Relaxed structures: Ti5C4N

In Ti5C4N, a fraction x of the Ti atoms was replaced by Zr. Every composition used one cell of 10 atoms with 5 of these sites, and the atoms and the lattice relaxed.

Zr2Ti3C4N (Immm), relaxed in PBEsol (GPAW):
{"group": "Immm", "cell": {"a": 3.138, "b": 4.456, "c": 15.651}, "sites": [["C", "4j", 0, 0.5, 0.2047], ["C", "4j", 0, 0.5, 0.4013], ["N", "2d", 0, 0.5, 0], ["Ti", "2a", 0, 0, 0], ["Ti", "4i", 0, 0, 0.2004], ["Zr", "4i", 0, 0, 0.3978]]}

Zr3Ti2C4N (Imm2), relaxed in PBEsol (GPAW):
{"group": "Imm2", "cell": {"a": 3.201, "b": 4.501, "c": 15.972}, "sites": [["C", "2b", 0, 0.5, 0.1978], ["C", "2b", 0, 0.5, 0.3957], ["C", "2b", 0, 0.5, 0.5997], ["C", "2b", 0, 0.5, 0.8012], ["N", "2b", 0, 0.5, 0.0037], ["Ti", "2a", 0, 0, 0.6036], ["Ti", "2a", 0, 0, 0.7988], ["Zr", "2a", 0, 0, 0.0001], ["Zr", "2a", 0, 0, 0.2002], ["Zr", "2a", 0, 0, 0.3993]]}

Zr4TiC4N (Imm2), relaxed in PBEsol (GPAW):
{"group": "Imm2", "cell": {"a": 3.242, "b": 4.576, "c": 16.175}, "sites": [["C", "2b", 0, 0.5, 0.1986], ["C", "2b", 0, 0.5, 0.401], ["C", "2b", 0, 0.5, 0.6042], ["C", "2b", 0, 0.5, 0.7964], ["N", "2b", 0, 0.5, 0.0002], ["Ti", "2a", 0, 0, 0.2], ["Zr", "2a", 0, 0, 0.0018], ["Zr", "2a", 0, 0, 0.3974], ["Zr", "2a", 0, 0, 0.6024], ["Zr", "2a", 0, 0, 0.798]]}

Zr5C4N (Immm), relaxed in PBEsol (GPAW):
{"group": "Immm", "cell": {"a": 3.286, "b": 4.636, "c": 16.423}, "sites": [["C", "4j", 0, 0.5, 0.1983], ["C", "4j", 0, 0.5, 0.401], ["N", "2d", 0, 0.5, 0], ["Zr", "2a", 0, 0, 0], ["Zr", "4i", 0, 0, 0.2001], ["Zr", "4i", 0, 0, 0.3993]]}
